Relaxed structures: Cd3Hg5O8

Hydrostatic pressure was applied to Cd3Hg5O8. The atoms and the lattice relaxed at each pressure.

Cd3Hg5O8 (P1), at 2 GPa, relaxed in r2SCAN+D3(BJ) (VASP):
16
Lattice="0.0165 5.0639 3.3806 -0.0048 -5.0437 3.3485 6.723 0.0142 0.0109" pbc="T T T"
Hg 5.9 1.16 0.839
O 2.221 -0.959 1.005
O 4.444 0.984 2.302
Hg 4.21 -1.288 2.529
Hg 0.833 -1.125 2.535
Hg 4.204 3.669 2.524
O 0.616 -3.904 2.701
O 1.088 1.533 2.762
O 5.703 3.517 3.934
O 6.171 -1.014 4.089
Cd 2.499 -3.753 4.209
Cd 5.91 1.269 4.214
Hg 2.534 1.402 4.228
O 2.702 -1.459 4.447
O 3.989 1.455 5.709
Cd 0.852 -1.212 5.894

Cd3Hg5O8 (P1), at 2 GPa, relaxed in rev-vdW-DF2 (VASP):
16
Lattice="0.0158 5.0826 3.4159 -0.0036 -5.0576 3.3766 6.7885 0.0128 0.0114" pbc="T T T"
Hg 5.956 1.16 0.85
O 2.233 -0.957 1.008
O 4.491 0.977 2.326
Hg 4.251 -1.295 2.547
Hg 4.244 3.676 2.547
Hg 0.839 -1.126 2.556
O 0.616 -3.904 2.724
O 1.107 1.537 2.793
O 5.758 3.525 3.963
O 6.239 -1.016 4.133
Cd 2.521 -3.76 4.249
Cd 5.973 1.272 4.254
Hg 2.562 1.412 4.272
O 2.729 -1.459 4.491
O 4.024 1.469 5.77
Cd 0.862 -1.21 5.948

Cd3Hg5O8 (P1), at 4 GPa, relaxed in r2SCAN+D3(BJ) (VASP):
16
Lattice="0.0174 5.0191 3.3613 -0.0071 -5.0011 3.3323 6.6882 0.0164 0.0095" pbc="T T T"
Hg 5.872 1.171 0.839
O 2.227 -0.964 0.994
O 4.412 1.001 2.297
Hg 4.187 -1.278 2.521
Hg 0.829 -1.132 2.515
Hg 4.182 3.658 2.52
O 0.621 -3.864 2.682
O 1.068 1.511 2.732
O 5.682 3.504 3.933
O 6.125 -1.021 4.067
Cd 2.49 -3.719 4.183
Cd 5.874 1.257 4.191
Hg 2.519 1.371 4.195
O 2.682 -1.431 4.416
O 3.974 1.414 5.677
Cd 0.845 -1.2 5.863

Cd3Hg5O8 (P1), at 4 GPa, relaxed in rev-vdW-DF2 (VASP):
16
Lattice="0.0172 5.0339 3.3921 -0.0065 -5.0125 3.3579 6.7463 0.0157 0.0099" pbc="T T T"
Hg 5.922 1.174 0.849
O 2.242 -0.964 0.995
O 4.45 0.999 2.321
Hg 4.224 -1.284 2.538
Hg 0.835 -1.136 2.534
Hg 4.218 3.667 2.541
O 0.622 -3.863 2.702
O 1.081 1.513 2.757
O 5.733 3.513 3.963
O 6.184 -1.024 4.105
Cd 2.509 -3.725 4.219
Cd 5.929 1.26 4.227
Hg 2.542 1.376 4.232
O 2.705 -1.43 4.454
O 4.007 1.42 5.73
Cd 0.853 -1.199 5.911

Cd3Hg5O8 (P1), at 6 GPa, relaxed in r2SCAN+D3(BJ) (VASP):
16
Lattice="0.0177 4.9802 3.3453 -0.0089 -4.963 3.3176 6.6578 0.0177 0.0081" pbc="T T T"
Hg 5.846 1.177 0.838
O 2.231 -0.967 0.983
O 4.383 1.012 2.294
Hg 4.166 -1.269 2.513
Hg 0.824 -1.136 2.499
Hg 4.163 3.645 2.515
O 0.625 -3.828 2.665
O 1.051 1.491 2.707
O 5.665 3.491 3.93
O 6.086 -1.025 4.048
Cd 2.48 -3.689 4.161
Cd 5.844 1.247 4.172
Hg 2.506 1.346 4.168
O 2.663 -1.409 4.391
O 3.962 1.383 5.65
Cd 0.838 -1.19 5.835

Cd3Hg5O8 (P1), at 6 GPa, relaxed in rev-vdW-DF2 (VASP):
16
Lattice="0.0177 4.9936 3.3735 -0.0085 -4.9732 3.3408 6.711 0.0174 0.0084" pbc="T T T"
Hg 5.892 1.182 0.848
O 2.247 -0.969 0.983
O 4.417 1.012 2.316
Hg 4.2 -1.275 2.53
Hg 0.831 -1.14 2.515
Hg 4.196 3.655 2.537
O 0.627 -3.827 2.683
O 1.061 1.494 2.728
O 5.713 3.5 3.96
O 6.139 -1.029 4.083
Cd 2.498 -3.693 4.193
Cd 5.893 1.25 4.205
Hg 2.526 1.35 4.2
O 2.684 -1.406 4.424
O 3.992 1.386 5.698
Cd 0.846 -1.187 5.879

Cd3Hg5O8 (P1), at 8 GPa, relaxed in r2SCAN+D3(BJ) (VASP):
16
Lattice="0.0183 4.946 3.3307 -0.0102 -4.9297 3.3041 6.6298 0.0191 0.0073" pbc="T T T"
Hg 5.821 1.182 0.837
O 2.235 -0.97 0.973
O 4.355 1.021 2.291
Hg 4.148 -1.262 2.506
Hg 0.822 -1.139 2.485
Hg 4.147 3.633 2.51
O 0.628 -3.796 2.649
O 1.036 1.474 2.685
O 5.65 3.478 3.928
O 6.052 -1.028 4.032
Cd 2.47 -3.662 4.141
Hg 2.493 1.326 4.143
Cd 5.817 1.238 4.154
O 2.646 -1.389 4.367
O 3.95 1.357 5.627
Cd 0.834 -1.18 5.81

Cd3Hg5O8 (P1), at 8 GPa, relaxed in rev-vdW-DF2 (VASP):
16
Lattice="0.0185 4.9573 3.3565 -0.0103 -4.9385 3.3262 6.6787 0.0192 0.0074" pbc="T T T"
Hg 5.864 1.187 0.846
O 2.251 -0.972 0.973
O 4.386 1.023 2.312
Hg 4.179 -1.266 2.522
Hg 0.828 -1.143 2.499
Hg 4.178 3.642 2.531
O 0.63 -3.794 2.666
O 1.043 1.475 2.702
O 5.695 3.488 3.957
O 6.099 -1.032 4.065
Cd 2.487 -3.666 4.17
Cd 5.862 1.241 4.185
Hg 2.512 1.328 4.173
O 2.664 -1.386 4.398
O 3.978 1.358 5.671
Cd 0.84 -1.178 5.851
